Relaxed structures: LaAgAsF

The outermost plane of F on both faces of a (100) film of LaAgAsF was replaced by H, Cl or Br. The film has 16 atoms in its cell. They relaxed, at the in-plane lattice that an earlier step gave it.

A (100) film of LaAgAsF, about 8 Å thick (on the ordered crystal's own axes), relaxed in PBEsol:
16
Lattice="4.0903 0 0 0 8.8377 0 0 0 19.1303" pbc="T T F"
F 0 3.373 5.691
As 2.045 7.928 6.129
La 2.045 2.648 6.599
Ag 0 0.31 6.873
F 2.045 4.868 7.367
La 0 6.195 7.935
Ag 2.045 0.038 8.676
As 0 2.196 8.893
As 2.045 6.642 10.237
Ag 0 8.8 10.454
La 2.045 2.643 11.195
F 0 3.97 11.763
Ag 2.045 8.528 12.257
La 0 6.189 12.531
As 0 0.91 13.002
F 2.045 5.465 13.44

A (100) film of LaAgAsF, about 8 Å thick (on the ordered crystal's own axes), with H for the outermost F, relaxed in PBEsol:
16
Lattice="4.0903 0 0 0 8.8377 0 0 0 20.8049" pbc="T T F"
As 2.045 8.047 6.885
H 0 3.941 7.16
La 2.045 2.762 7.63
Ag 0 0.414 7.689
F 2.045 4.979 8.356
La 0 6.193 8.639
Ag 2.045 8.803 9.489
As 0 2.183 9.761
As 2.045 6.655 11.044
Ag 0 0.034 11.316
La 2.045 2.645 12.166
F 0 3.859 12.449
Ag 2.045 8.424 13.116
La 0 6.076 13.175
H 2.045 4.897 13.644
As 0 0.79 13.92

A (100) film of LaAgAsF, about 8 Å thick (on the ordered crystal's own axes), with Cl for the outermost F, relaxed in PBEsol:
16
Lattice="4.0903 0 0 0 8.8377 0 0 0 20.8049" pbc="T T F"
Cl 0 4.175 6.274
As 2.045 7.923 6.943
La 2.045 2.648 7.562
Ag 0 0.329 7.688
F 2.045 4.833 8.504
La 0 6.144 8.69
Ag 2.045 8.773 9.5
As 0 2.168 9.703
As 2.045 6.669 11.102
Ag 0 0.064 11.305
La 2.045 2.694 12.114
F 0 4.005 12.301
Ag 2.045 8.509 13.117
La 0 6.19 13.243
As 0 0.915 13.862
Cl 2.045 4.663 14.531

A (100) film of LaAgAsF, about 8 Å thick (on the ordered crystal's own axes), with Br for the outermost F, relaxed in PBEsol:
16
Lattice="4.0903 0 0 0 8.8377 0 0 0 20.8049" pbc="T T F"
Br 0 4.246 6.055
As 2.045 7.902 6.953
La 2.045 2.63 7.55
Ag 0 0.314 7.691
F 2.045 4.812 8.508
La 0 6.131 8.707
Ag 2.045 8.766 9.503
As 0 2.172 9.693
As 2.045 6.666 11.112
Ag 0 0.072 11.302
La 2.045 2.707 12.098
F 0 4.026 12.297
Ag 2.045 8.524 13.114
La 0 6.208 13.255
As 0 0.936 13.851
Br 2.045 4.592 14.75
